Relaxed structures from a DFT study of interstitial P in Sc2O3 (Ia-3)

They can include metastable forms and reference structures, such as a clean host or a free molecule. Learned potentials proposed many of the starting structures, and made any amorphous part.

A periodic cell (O48PSc32, charge +5), relaxed in DD-RSH-CAM:
81
Lattice="0 0 -9.8336 0 9.8336 0 9.8336 0 0" pbc="T T T"
O 3.605 1.29 -8.904
O 6.241 3.643 -8.916
O 1.35 6.254 -8.893
O 8.466 8.493 -8.85
O 4.003 8.433 -8.561
O 6.333 1.015 -8.513
O 0.862 3.541 -8.546
O 3.564 3.966 -8.455
O 8.485 5.765 -8.49
O 5.824 6.288 -8.53
O 1.327 9.006 -8.296
O 9.466 0.952 -8.235
Sc 9.756 7.087 -7.791
Sc 4.903 2.536 -7.743
P 0.455 0.001 -7.376
Sc 3.181 0.001 -7.376
Sc 7.545 -0.001 -7.376
Sc 2.107 4.917 -7.377
Sc 6.947 4.918 -7.376
Sc 9.756 2.748 -6.959
Sc 4.903 7.299 -7.01
O 1.328 0.829 -6.456
O 9.467 8.883 -6.516
O 8.484 4.069 -6.263
O 3.563 5.869 -6.297
O 4.003 1.402 -6.19
O 5.824 3.545 -6.223
O 0.863 6.292 -6.206
O 6.333 8.82 -6.238
O 8.465 1.341 -5.902
O 1.351 3.581 -5.859
O 6.24 6.191 -5.837
O 3.606 8.544 -5.849
Sc 4.918 0.023 -4.852
Sc 2.526 2.174 -4.856
Sc 7.319 2.835 -4.899
Sc 4.867 4.915 -4.907
Sc 2.438 7.055 -4.903
Sc 9.806 4.936 -4.849
Sc 7.159 7.606 -4.733
Sc 9.715 0.121 -4.62
O 6.299 1.29 -3.972
O 3.496 3.632 -3.97
O 8.42 6.216 -3.962
O 1.314 8.602 -3.967
O 0.968 1.446 -3.64
O 8.857 3.531 -3.617
O 3.936 6.302 -3.624
O 5.784 8.446 -3.581
O 8.46 8.866 -3.559
O 3.619 0.96 -3.536
O 6.17 3.979 -3.535
O 1.271 5.884 -3.533
Sc 4.883 2.502 -2.816
Sc 9.823 7.322 -2.809
Sc 2.154 -0.001 -2.459
Sc 6.949 0 -2.46
Sc 2.776 4.918 -2.459
Sc 7.675 4.918 -2.459
Sc 9.822 2.511 -2.109
Sc 4.883 7.332 -2.103
O 8.458 0.967 -1.36
O 1.272 3.95 -1.387
O 6.17 5.855 -1.383
O 3.62 8.874 -1.381
O 5.785 1.387 -1.338
O 3.935 3.533 -1.297
O 8.857 6.303 -1.3
O 0.966 8.388 -1.277
O 1.315 1.233 -0.952
O 8.419 3.619 -0.957
O 3.495 6.203 -0.947
O 6.298 8.546 -0.948
Sc 9.715 9.714 -0.298
Sc 7.159 2.227 -0.185
Sc 9.808 4.896 -0.07
Sc 2.525 7.66 -0.061
Sc 4.918 9.812 -0.065
Sc 2.439 2.78 -0.014
Sc 4.866 4.919 -0.011
Sc 7.317 7.001 -0.019

A periodic cell (O48PSc32, charge +4, net moment 1 μB), relaxed in DD-RSH-CAM:
81
Lattice="0 0 -9.8336 0 9.8336 0 9.8336 0 0" pbc="T T T"
Sc 0.018 0.028 -9.78
Sc 7.37 2.125 -9.772
Sc 0.014 4.912 -9.82
Sc 4.932 4.936 -9.821
Sc 2.501 7.704 -9.798
O 3.586 1.349 -8.944
O 6.31 3.639 -8.874
O 1.385 6.206 -8.886
O 8.445 8.533 -8.93
O 3.997 8.483 -8.551
O 6.22 0.943 -8.451
O 0.968 3.537 -8.52
O 8.518 5.812 -8.476
O 5.861 6.319 -8.521
O 8.873 1.359 -8.387
O 3.632 4.007 -8.438
O 1.272 8.89 -8.205
Sc 9.765 7.267 -7.852
Sc 4.958 2.515 -7.74
Sc 2.962 0.102 -7.488
Sc 7.684 9.737 -7.468
Sc 7.028 4.919 -7.375
Sc 2.163 4.959 -7.39
Sc 4.907 7.368 -7.052
Sc 0.084 2.534 -7.028
O 1.408 0.997 -6.338
O 8.55 3.94 -6.264
O 3.662 5.87 -6.275
O 8.87 8.418 -6.297
O 6.156 8.904 -6.298
O 4.041 1.423 -6.223
O 5.875 3.568 -6.192
O 0.977 6.55 -6.162
O 1.408 3.712 -5.853
O 6.33 6.237 -5.857
O 3.321 8.595 -5.867
Sc 0.905 8.962 -5.796
O 8.648 1.233 -5.5
Sc 2.578 2.183 -5.019
Sc 7.334 7.729 -4.973
Sc 4.891 0.016 -4.896
Sc 4.955 4.937 -4.903
Sc 0.006 4.977 -4.907
Sc 7.298 2.948 -4.845
Sc 2.6 6.906 -4.821
P 9.007 0.861 -4.062
O 6.24 1.338 -3.99
O 3.561 3.648 -3.98
O 8.508 6.37 -3.929
O 1.449 8.46 -3.928
O 0.612 1.22 -3.689
O 8.635 9.256 -3.703
O 3.498 0.995 -3.564
O 8.934 3.628 -3.586
O 4.055 6.282 -3.574
O 5.928 8.493 -3.606
O 6.232 4.018 -3.508
O 1.335 5.827 -3.501
Sc 4.883 2.498 -2.798
Sc 0.13 7.29 -2.74
Sc 6.92 0.078 -2.353
Sc 2.851 4.909 -2.409
Sc 7.742 4.985 -2.425
Sc 2.139 9.784 -2.39
Sc 4.949 7.382 -2.084
Sc 9.789 2.57 -1.975
O 1.303 3.993 -1.355
O 6.229 5.883 -1.366
O 3.63 8.9 -1.386
O 8.53 0.934 -1.295
O 5.851 1.416 -1.288
O 3.985 3.557 -1.285
O 8.924 6.306 -1.275
O 0.963 8.459 -1.211
O 1.375 1.317 -0.984
O 8.452 3.636 -0.906
O 3.549 6.236 -0.916
O 6.299 8.565 -0.931
Sc 4.931 0.021 -0.011
Sc 2.486 2.839 -0.005
Sc 7.353 7.017 -0.014

A periodic cell (O48PSc32, charge +3), relaxed in DD-RSH-CAM:
81
Lattice="0 0 -9.8336 0 9.8336 0 9.8336 0 0" pbc="T T T"
Sc 0.029 0.014 -9.78
Sc 7.372 2.115 -9.756
Sc 0.02 4.918 -9.816
Sc 4.934 4.933 -9.824
Sc 7.37 7.027 -9.831
Sc 2.499 7.713 -9.817
O 3.563 1.317 -8.928
O 6.308 3.633 -8.864
O 1.412 6.196 -8.901
O 8.459 8.531 -8.912
O 4.012 8.456 -8.561
O 0.961 3.53 -8.526
O 3.633 3.986 -8.45
O 8.55 5.829 -8.453
O 5.881 6.307 -8.523
O 6.216 0.937 -8.446
O 8.872 1.359 -8.373
O 1.309 8.884 -8.363
Sc 0.01 7.297 -7.81
Sc 4.941 2.497 -7.73
Sc 2.92 0.025 -7.46
Sc 7.689 9.737 -7.464
Sc 2.155 4.939 -7.388
Sc 7.041 4.912 -7.37
Sc 0.072 2.527 -7.025
Sc 4.927 7.37 -7.044
O 1.414 0.993 -6.379
O 8.544 3.914 -6.255
O 3.671 5.855 -6.301
O 8.873 8.379 -6.304
O 6.194 8.906 -6.297
O 4.022 1.409 -6.225
O 5.878 3.557 -6.183
O 0.983 6.395 -6.198
O 1.407 3.673 -5.851
O 6.337 6.231 -5.85
O 3.474 8.559 -5.873
O 8.7 1.161 -5.52
Sc 0.55 9.316 -5.439
Sc 2.572 2.178 -5.018
Sc 7.34 7.731 -4.962
Sc 4.891 0.005 -4.909
Sc 4.949 4.941 -4.909
Sc 0.02 4.977 -4.918
Sc 2.571 6.947 -4.899
Sc 7.31 2.931 -4.809
P 8.903 0.968 -3.956
O 6.164 1.35 -4.014
O 3.556 3.651 -3.986
O 8.509 6.385 -3.928
O 1.49 8.453 -3.929
O 0.635 1.167 -3.767
O 8.711 9.237 -3.758
O 3.485 0.995 -3.563
O 8.957 3.705 -3.573
O 4.039 6.305 -3.606
O 5.955 8.502 -3.6
O 6.235 4.02 -3.5
O 1.336 5.845 -3.515
Sc 4.868 2.494 -2.808
Sc 0.13 7.293 -2.744
Sc 6.938 0.116 -2.365
Sc 2.841 4.926 -2.426
Sc 7.752 5.001 -2.429
Sc 2.137 9.795 -2.396
Sc 4.956 7.387 -2.097
Sc 9.751 2.559 -1.992
O 1.294 3.99 -1.366
O 6.234 5.893 -1.364
O 3.636 8.906 -1.393
O 5.848 1.423 -1.291
O 3.975 3.559 -1.291
O 8.931 6.311 -1.271
O 8.518 0.91 -1.218
O 0.962 8.46 -1.25
O 1.365 1.323 -1.01
O 8.444 3.633 -0.903
O 3.561 6.234 -0.937
O 6.31 8.574 -0.934
Sc 4.926 0.014 -0.006
Sc 2.481 2.826 -0.011

A periodic cell (O48PSc32, charge +2, net moment 1 μB), relaxed in DD-RSH-CAM:
81
Lattice="0 0 -9.8336 0 9.8336 0 9.8336 0 0" pbc="T T T"
Sc 4.949 0.031 -9.817
Sc 7.343 2.187 -9.804
Sc 2.531 2.91 -9.756
Sc 4.907 4.915 -9.814
Sc 0.019 4.961 -9.817
Sc 7.276 6.925 -9.735
P 0.857 0.591 -9.335
O 3.576 1.339 -8.868
O 6.262 3.65 -8.882
O 1.362 6.34 -8.858
O 8.428 8.5 -8.827
O 1.47 9.125 -8.661
O 0.952 3.644 -8.529
O 5.827 6.269 -8.491
O 4.003 8.456 -8.536
O 6.151 0.92 -8.444
O 3.623 4.012 -8.425
O 8.537 5.849 -8.408
O 8.536 1.719 -8.314
Sc 4.943 2.478 -7.71
Sc 9.758 7.328 -7.672
Sc 2.935 0.064 -7.296
Sc 7.718 0.097 -7.34
Sc 7.026 4.879 -7.33
Sc 2.11 4.96 -7.349
Sc 0.002 2.477 -7.025
Sc 4.942 7.39 -7.002
O 8.555 3.992 -6.257
O 3.645 5.875 -6.286
O 6.238 8.91 -6.279
O 1.329 0.901 -6.246
O 3.996 1.416 -6.189
O 5.878 3.544 -6.191
O 0.946 6.313 -6.202
O 8.911 8.475 -6.155
O 1.413 3.627 -5.854
O 3.569 8.551 -5.853
O 6.33 6.229 -5.835
O 8.499 1.296 -5.731
Sc 0.024 0.024 -4.871
Sc 4.932 0.019 -4.932
Sc 2.464 2.121 -4.888
Sc 7.398 2.837 -4.906
Sc 0.027 4.885 -4.935
Sc 4.94 4.924 -4.909
Sc 2.513 7.008 -4.934
Sc 7.384 7.729 -4.906
O 6.259 1.353 -4.017
O 3.553 3.63 -3.962
O 8.486 6.205 -3.981
O 1.428 8.511 -4.01
O 8.906 3.552 -3.594
O 1.351 5.799 -3.565
O 4.013 6.307 -3.609
O 5.874 8.481 -3.632
O 3.641 0.937 -3.541
O 0.989 1.367 -3.513
O 6.233 4.009 -3.509
O 8.597 8.884 -3.301
Sc 0.095 7.265 -2.93
Sc 4.905 2.492 -2.81
Sc 6.908 0.11 -2.56
Sc 2.84 4.898 -2.461
Sc 7.715 4.962 -2.462
Sc 2.196 9.747 -2.536
Sc 9.791 2.526 -2.13
Sc 4.97 7.358 -2.139
O 8.476 1.034 -1.441
O 1.308 3.927 -1.36
O 0.999 8.376 -1.386
O 3.713 8.851 -1.407
O 5.811 1.391 -1.315
O 3.982 3.552 -1.273
O 6.211 5.87 -1.347
O 8.883 6.512 -1.247
O 3.549 6.201 -0.955
O 6.548 8.593 -0.952
O 8.456 3.723 -0.944
Sc 8.979 9.018 -0.852
O 1.595 1.128 -0.809
Sc 2.553 7.697 -0.054

A periodic cell (O48PSc32, charge +1), relaxed in DD-RSH-CAM:
81
Lattice="0 0 -9.8336 0 9.8336 0 9.8336 0 0" pbc="T T T"
Sc 4.962 0.021 -9.823
Sc 7.343 2.19 -9.813
Sc 4.889 4.903 -9.812
Sc 0.018 4.97 -9.817
Sc 7.283 6.933 -9.753
Sc 2.48 2.846 -9.724
P 0.842 0.621 -9.263
O 3.638 1.328 -8.886
O 6.266 3.652 -8.885
O 1.377 6.323 -8.867
O 8.389 8.494 -8.812
O 1.422 9.026 -8.577
O 0.938 3.683 -8.517
O 5.828 6.27 -8.5
O 4.007 8.461 -8.544
O 6.174 0.918 -8.449
O 3.618 3.991 -8.414
O 8.544 5.865 -8.415
O 8.548 1.718 -8.33
Sc 4.951 2.472 -7.714
Sc 9.797 7.369 -7.691
Sc 2.112 4.965 -7.355
Sc 2.885 0.091 -7.348
Sc 7.721 0.095 -7.342
Sc 7.04 4.89 -7.337
Sc 0.054 2.446 -7.059
Sc 4.936 7.402 -7.011
O 8.561 3.99 -6.265
O 3.648 5.883 -6.285
O 6.236 8.915 -6.283
O 1.333 0.903 -6.195
O 3.988 1.425 -6.196
O 5.888 3.549 -6.194
O 0.95 6.322 -6.206
O 8.916 8.479 -6.163
O 1.424 3.629 -5.856
O 3.557 8.558 -5.869
O 6.328 6.232 -5.841
O 8.5 1.294 -5.746
Sc 0.021 0.024 -4.862
Sc 4.916 0.021 -4.945
Sc 2.465 2.118 -4.883
Sc 7.41 2.832 -4.914
Sc 0.028 4.885 -4.945
Sc 4.94 4.925 -4.91
Sc 2.507 7.021 -4.93
Sc 7.389 7.734 -4.915
O 6.262 1.343 -4.02
O 3.555 3.633 -3.956
O 8.48 6.204 -3.987
O 1.422 8.514 -3.999
O 8.915 3.551 -3.596
O 1.343 5.804 -3.562
O 4.008 6.305 -3.609
O 5.865 8.472 -3.641
O 3.641 0.939 -3.54
O 0.985 1.374 -3.513
O 6.236 4.003 -3.514
O 8.586 8.883 -3.353
Sc 0.079 7.276 -2.917
Sc 4.907 2.489 -2.805
Sc 6.916 0.088 -2.559
Sc 7.723 4.953 -2.46
Sc 2.19 9.764 -2.51
Sc 2.832 4.894 -2.446
Sc 9.806 2.516 -2.119
Sc 4.963 7.358 -2.132
O 8.459 1.05 -1.471
O 1.303 3.929 -1.353
O 6.206 5.858 -1.353
O 1.011 8.359 -1.386
O 3.708 8.853 -1.407
O 5.818 1.388 -1.32
O 3.971 3.541 -1.269
O 8.883 6.468 -1.257
O 6.498 8.58 -0.958
O 8.456 3.714 -0.943
O 3.547 6.202 -0.949
O 1.602 1.143 -0.84
Sc 9.066 9.114 -0.759
Sc 2.54 7.711 -0.041

A periodic cell (O48PSc32, net moment 1 μB), relaxed in DD-RSH-CAM:
81
Lattice="0 0 -9.8336 0 9.8336 0 9.8336 0 0" pbc="T T T"
Sc 2.448 2.781 -9.819
Sc 4.895 4.91 -9.804
Sc 4.893 9.832 -9.804
O 8.394 8.604 -8.982
O 3.521 1.276 -8.881
O 6.277 3.61 -8.883
O 1.394 6.202 -8.927
O 1.321 9.048 -8.705
O 8.863 1.41 -8.561
O 8.495 5.846 -8.556
O 0.938 3.53 -8.536
O 5.842 6.285 -8.528
O 3.945 8.426 -8.515
O 6.199 0.935 -8.435
O 3.597 3.964 -8.423
Sc 0.017 7.469 -8.162
Sc 4.885 2.429 -7.715
Sc 7.71 0.021 -7.41
Sc 2.114 4.892 -7.399
Sc 7.043 4.921 -7.378
Sc 2.716 9.696 -7.312
Sc 9.817 2.461 -7.032
Sc 4.923 7.368 -7.006
O 1.408 7.815 -6.529
O 1.278 0.971 -6.299
O 8.518 3.932 -6.283
O 3.554 5.862 -6.274
O 6.285 8.873 -6.295
O 3.949 1.361 -6.214
O 5.841 3.516 -6.212
O 8.928 8.393 -6.225
O 8.444 1.254 -5.87
O 1.365 3.665 -5.867
O 6.266 6.189 -5.859
P 0.169 7.018 -5.87
O 3.71 8.54 -5.777
Sc 0.039 0.044 -4.883
Sc 4.96 0.031 -4.93
Sc 2.47 2.125 -4.933
Sc 7.345 2.788 -4.924
Sc 4.892 4.892 -4.921
Sc 7.309 7.673 -4.853
Sc 9.78 4.83 -4.803
Sc 2.544 7.11 -4.832
O 3.522 3.616 -3.962
O 6.316 1.294 -3.946
O 1.46 8.614 -3.897
O 8.277 6.135 -3.837
O 0.948 1.418 -3.642
O 8.84 3.48 -3.602
O 4.021 6.276 -3.595
O 5.858 8.45 -3.611
O 8.539 8.877 -3.574
O 3.635 0.963 -3.542
O 6.175 3.943 -3.531
O 1.306 5.82 -3.445
Sc 4.905 2.45 -2.787
Sc 9.83 7.344 -2.849
Sc 2.132 0.027 -2.457
Sc 7.018 9.826 -2.458
Sc 2.811 4.907 -2.438
Sc 7.658 4.879 -2.413
Sc 9.831 2.472 -2.115
Sc 4.919 7.368 -2.097
O 8.513 0.982 -1.442
O 1.293 3.952 -1.375
O 6.179 5.84 -1.355
O 3.626 8.896 -1.385
O 5.842 1.364 -1.278
O 3.965 3.518 -1.264
O 8.883 6.299 -1.286
O 0.912 8.447 -1.341
O 1.372 1.32 -0.983
O 8.445 3.604 -0.925
O 3.541 6.211 -0.939
O 6.271 8.533 -0.949
Sc 9.814 0.066 -0.107
Sc 2.475 7.757 -0.07
Sc 7.348 2.114 -0.003
Sc 9.814 4.886 -0.036
Sc 7.33 7.003 -0.034

A periodic cell (O48PSc32, charge -1), relaxed in DD-RSH-CAM:
81
Lattice="0 0 -9.8336 0 9.8336 0 9.8336 0 0" pbc="T T T"
Sc 2.444 2.8 -9.817
Sc 4.896 4.921 -9.794
O 8.37 8.639 -9.028
O 3.506 1.282 -8.889
O 6.287 3.631 -8.883
O 1.372 6.268 -8.932
O 1.304 9.067 -8.677
O 8.855 1.439 -8.568
O 6.158 0.968 -8.476
O 0.936 3.554 -8.524
O 8.476 5.881 -8.536
O 5.835 6.299 -8.531
O 3.943 8.434 -8.527
O 3.607 3.966 -8.437
Sc 9.785 7.585 -8.048
Sc 4.88 2.442 -7.724
Sc 7.671 0.065 -7.39
Sc 2.093 4.9 -7.365
Sc 7.056 4.933 -7.367
Sc 2.744 9.726 -7.338
Sc 9.811 2.469 -7.007
Sc 4.921 7.381 -7.008
O 1.264 7.992 -6.352
O 1.295 0.972 -6.334
O 3.601 5.868 -6.277
O 8.719 8.557 -6.346
O 6.191 8.902 -6.328
O 3.957 1.361 -6.218
O 5.848 3.516 -6.21
O 8.534 3.97 -6.236
P 0.52 6.554 -6.061
O 8.455 1.307 -5.875
O 6.29 6.193 -5.868
O 1.369 3.611 -5.83
O 3.678 8.542 -5.776
Sc 0.092 9.676 -5.062
Sc 7.427 7.678 -4.967
Sc 4.959 0.001 -4.934
Sc 2.459 2.09 -4.919
Sc 7.354 2.78 -4.923
Sc 4.909 4.896 -4.915
Sc 2.57 7.101 -4.82
Sc 9.817 4.755 -4.674
O 6.312 1.284 -3.963
O 3.521 3.61 -3.965
O 1.448 8.537 -3.853
O 8.326 6.124 -3.818
O 0.945 1.374 -3.658
O 8.81 3.447 -3.553
O 4.028 6.269 -3.588
O 5.893 8.434 -3.638
O 8.573 8.85 -3.61
O 3.633 0.942 -3.534
O 6.173 3.949 -3.522
O 1.303 5.804 -3.372
Sc 4.901 2.439 -2.804
Sc 9.824 7.34 -2.81
Sc 2.097 0.02 -2.472
Sc 7.037 9.809 -2.499
Sc 2.83 4.897 -2.418
Sc 7.653 4.892 -2.399
Sc 0.001 2.438 -2.11
Sc 4.929 7.382 -2.107
O 8.514 0.974 -1.443
O 1.291 3.952 -1.361
O 6.175 5.85 -1.353
O 3.613 8.895 -1.399
O 5.845 1.369 -1.304
O 3.977 3.516 -1.266
O 8.871 6.305 -1.266
O 0.89 8.46 -1.316
O 1.372 1.322 -0.976
O 6.266 8.54 -0.969
O 8.45 3.618 -0.909
O 3.54 6.214 -0.933
Sc 9.807 0.077 -0.093
Sc 2.448 7.762 -0.054
Sc 4.885 0.011 -0.002
Sc 7.343 2.125 -0.01
Sc 9.813 4.928 -0.002
Sc 7.33 7.019 -0.024

A periodic cell (O48PSc32, charge -2, net moment 1 μB), relaxed in DD-RSH-CAM:
81
Lattice="0 0 -9.8336 0 9.8336 0 9.8336 0 0" pbc="T T T"
Sc 4.874 0.013 -9.826
Sc 2.439 2.809 -9.81
Sc 4.891 4.928 -9.785
Sc 9.812 4.948 -9.825
O 8.38 8.639 -9.026
O 3.525 1.307 -8.928
O 6.277 3.629 -8.885
O 1.372 6.282 -8.94
O 1.322 9.094 -8.726
O 8.849 1.442 -8.581
O 6.154 0.97 -8.478
O 0.926 3.568 -8.52
O 8.476 5.869 -8.526
O 5.84 6.297 -8.527
O 3.939 8.425 -8.518
O 3.595 3.975 -8.436
Sc 0.011 7.646 -7.987
Sc 4.858 2.432 -7.728
Sc 7.668 0.075 -7.395
Sc 2.068 4.922 -7.351
Sc 7.062 4.921 -7.357
Sc 2.683 9.64 -7.27
Sc 9.8 2.471 -7.011
Sc 4.932 7.375 -7.003
O 1.348 8.249 -6.381
O 8.701 8.574 -6.361
O 1.296 1.03 -6.344
O 3.601 5.863 -6.29
O 6.198 8.901 -6.335
O 3.959 1.335 -6.218
O 5.821 3.514 -6.209
O 8.498 3.909 -6.246
P 0.437 6.449 -6.043
O 8.447 1.294 -5.889
O 6.295 6.187 -5.866
O 1.384 3.602 -5.814
O 3.73 8.511 -5.743
Sc 0.15 9.613 -5.128
Sc 7.454 7.67 -4.975
Sc 2.467 2.085 -4.924
Sc 7.348 2.767 -4.93
Sc 4.893 4.904 -4.917
Sc 2.509 7.135 -4.875
Sc 4.975 9.829 -4.934
Sc 0.033 4.687 -4.638
O 6.311 1.275 -3.957
O 3.517 3.609 -3.962
O 8.323 6.115 -3.809
O 1.467 8.543 -3.828
O 0.969 1.392 -3.65
O 4.014 6.274 -3.592
O 5.91 8.428 -3.634
O 8.587 8.838 -3.624
O 3.644 0.94 -3.53
O 8.763 3.404 -3.537
O 6.158 3.951 -3.521
O 1.299 5.796 -3.351
Sc 4.902 2.44 -2.804
Sc 9.825 7.331 -2.824
Sc 2.097 0.03 -2.47
Sc 7.043 9.8 -2.504
Sc 2.839 4.909 -2.422
Sc 7.645 4.888 -2.402
Sc 9.829 2.435 -2.104
Sc 4.929 7.38 -2.114
O 8.508 0.971 -1.448
O 1.29 3.954 -1.362
O 3.616 8.898 -1.399
O 5.848 1.367 -1.307
O 3.981 3.523 -1.266
O 6.175 5.848 -1.347
O 8.87 6.307 -1.266
O 0.884 8.461 -1.329
O 1.362 1.327 -0.973
O 6.272 8.537 -0.967
O 8.447 3.62 -0.902
O 3.544 6.221 -0.934
Sc 9.796 0.069 -0.107
Sc 2.444 7.77 -0.063
Sc 7.336 2.127 -0.012
Sc 7.35 7.02 -0.009

A periodic cell (O48PSc32, charge -3), relaxed in DD-RSH-CAM:
81
Lattice="0 0 -9.8336 0 9.8336 0 9.8336 0 0" pbc="T T T"
Sc 0.001 0.071 -9.83
Sc 7.329 2.152 -9.831
Sc 2.442 2.799 -9.832
Sc 9.73 4.927 -9.832
Sc 4.858 4.963 -9.794
Sc 7.213 7.154 -9.641
Sc 5.144 9.686 -9.604
O 8.632 8.512 -9.069
O 1.228 6.207 -9.006
O 6.25 3.623 -8.919
O 3.523 1.303 -8.843
P 3.636 7.951 -8.606
O 8.825 1.428 -8.55
O 0.91 3.544 -8.544
O 3.569 3.988 -8.464
O 6.202 1.128 -8.373
O 8.486 5.876 -8.435
O 5.844 6.061 -8.428
O 6.345 8.473 -8.368
O 1.097 9.136 -8.346
Sc 0.028 7.466 -7.795
Sc 4.864 2.49 -7.716
Sc 7.625 9.732 -7.475
Sc 2.725 0.054 -7.365
Sc 7.019 4.869 -7.378
Sc 2.114 5.02 -7.414
Sc 9.799 2.472 -7.025
Sc 5.245 7.483 -6.982
O 1.255 1.019 -6.259
O 8.549 3.979 -6.282
O 0.945 6.344 -6.254
O 8.858 8.458 -6.252
O 3.929 1.434 -6.174
O 5.871 3.526 -6.191
O 3.587 5.739 -6.197
O 6.291 9.077 -6.018
O 1.371 3.673 -5.866
O 8.438 1.342 -5.834
O 6.374 6.21 -5.792
O 3.595 8.579 -5.731
Sc 9.784 0.037 -4.969
Sc 2.518 7.039 -4.955
Sc 2.436 2.152 -4.922
Sc 7.372 2.819 -4.892
Sc 4.915 4.928 -4.917
Sc 0 4.957 -4.95
Sc 7.376 7.793 -4.859
Sc 4.879 0.031 -4.845
O 1.319 8.56 -4.059
O 3.55 3.611 -3.984
O 8.447 6.241 -3.984
O 6.287 1.342 -3.909
O 0.89 1.429 -3.65
O 3.992 6.273 -3.653
O 8.886 3.592 -3.621
O 1.294 5.885 -3.559
O 5.845 8.455 -3.592
O 8.514 8.94 -3.554
O 3.582 1.018 -3.501
O 6.205 3.99 -3.49
Sc 9.778 7.402 -2.877
Sc 4.912 2.46 -2.758
Sc 2.048 0.023 -2.526
Sc 2.768 4.839 -2.531
Sc 7 0.03 -2.438
Sc 7.705 4.976 -2.421
Sc 9.802 2.486 -2.122
Sc 4.882 7.37 -2.141
O 3.448 8.7 -1.707
O 8.51 1.018 -1.41
O 1.248 3.973 -1.403
O 8.936 6.282 -1.35
O 0.767 8.577 -1.426
O 3.934 3.484 -1.286
O 6.184 5.883 -1.312
O 5.845 1.361 -1.239
O 3.443 6.054 -1.112
O 6.291 8.55 -1.075
O 1.387 1.335 -0.986
O 8.389 3.646 -0.959
Sc 2.201 7.48 -0.479

A periodic cell (O48PSc32, charge -3), relaxed in r2SCAN:
81
Lattice="0 0 -9.8336 0 9.8336 0 9.8336 0 0" pbc="T T T"
Sc 0.002 0.085 -9.832
Sc 2.441 2.792 -9.826
Sc 9.723 4.917 -9.825
Sc 4.847 4.966 -9.793
Sc 7.222 7.131 -9.653
Sc 5.085 9.656 -9.63
O 8.62 8.521 -9.073
O 1.238 6.195 -8.997
O 3.519 1.272 -8.864
O 6.255 3.627 -8.935
O 8.826 1.443 -8.56
O 0.907 3.535 -8.551
P 3.628 7.916 -8.597
O 6.192 1.116 -8.378
O 3.57 3.982 -8.447
O 8.492 5.872 -8.413
O 5.826 6.06 -8.42
O 6.318 8.462 -8.372
O 1.105 9.126 -8.351
Sc 0.023 7.463 -7.789
Sc 4.865 2.48 -7.72
Sc 7.628 9.733 -7.486
Sc 2.742 0.025 -7.364
Sc 7.017 4.859 -7.377
Sc 2.12 5.03 -7.416
Sc 9.8 2.469 -7.035
Sc 5.207 7.468 -6.945
O 1.254 1.011 -6.278
O 8.562 3.981 -6.29
O 3.938 1.437 -6.176
O 5.866 3.506 -6.186
O 3.632 5.777 -6.23
O 0.95 6.364 -6.238
O 8.866 8.44 -6.244
O 6.296 9.095 -6.024
O 1.396 3.689 -5.873
O 8.418 1.322 -5.849
O 6.4 6.19 -5.781
O 3.593 8.583 -5.752
Sc 9.79 0.034 -4.971
Sc 9.832 4.961 -4.952
Sc 2.514 7.044 -4.95
Sc 2.436 2.151 -4.931
Sc 7.378 2.816 -4.895
Sc 4.927 4.929 -4.914
Sc 7.377 7.788 -4.864
Sc 4.886 0.044 -4.849
O 1.352 8.57 -4.057
O 3.547 3.619 -4
O 8.438 6.232 -3.977
O 6.302 1.339 -3.919
O 0.887 1.443 -3.658
O 3.991 6.29 -3.658
O 8.895 3.584 -3.63
O 5.828 8.442 -3.606
O 3.591 1.021 -3.494
O 6.2 3.994 -3.474
O 1.286 5.889 -3.542
O 8.524 8.947 -3.547
Sc 9.778 7.402 -2.869
Sc 4.916 2.46 -2.753
Sc 2.065 0.039 -2.515
Sc 2.762 4.836 -2.536
Sc 7.003 0.027 -2.443
Sc 7.698 4.982 -2.422
Sc 9.798 2.492 -2.123
Sc 4.884 7.374 -2.13
O 3.504 8.776 -1.623
O 8.511 1.013 -1.424
O 1.238 3.992 -1.405
O 0.758 8.594 -1.43
O 3.932 3.479 -1.278
O 6.175 5.873 -1.317
O 8.917 6.32 -1.315
O 5.822 1.352 -1.24
O 3.434 6.064 -1.114
O 6.315 8.535 -1.084
O 1.399 1.338 -0.988
O 8.372 3.653 -0.963
Sc 2.185 7.492 -0.467
Sc 7.314 2.143 -0.006
